Relaxed structures: HfVO4

In HfVO4, every Hf atom was replaced by Ti, Nb or Ru. Each began in the structure of HfVO4, and the atoms and the lattice relaxed within its symmetry.

TiVO4 (Cmmm), held on the lattice of HfVO4, spin-polarized, relaxed in PBE (VASP):
{"group": "Cmmm", "cell": {"a": 6.574, "b": 6.659, "c": 3.121}, "sites": [["O", "4h", 0.1955, 0, 0.5], ["O", "4i", 0, 0.3113, 0], ["Ti", "2a", 0, 0, 0], ["V", "2c", 0, 0.5, 0.5]]}
